Relaxed structures from a DFT study of Ga2O3 (R-3c)

They can include metastable forms, forms that only their symmetry keeps from distorting, and reference structures, such as a clean host or a free molecule. Many lattices were held, and may come from another functional.

The perfect crystal (Ga2O3), relaxed in r2SCAN with the lattice free:
{"group": "R-3c", "cell": {"a": 4.996, "c": 13.465}, "sites": [["Ga", "12c", 0, 0, 0.1448], ["O", "18e", 0, 0.3033, 0.75]]}

The perfect crystal (Ga2O3), relaxed in PBEsol with the lattice free:
{"group": "R-3c", "cell": {"a": 5.004, "c": 13.452}, "sites": [["Ga", "12c", 0, 0, 0.1441], ["O", "18e", 0, 0.3028, 0.75]]}
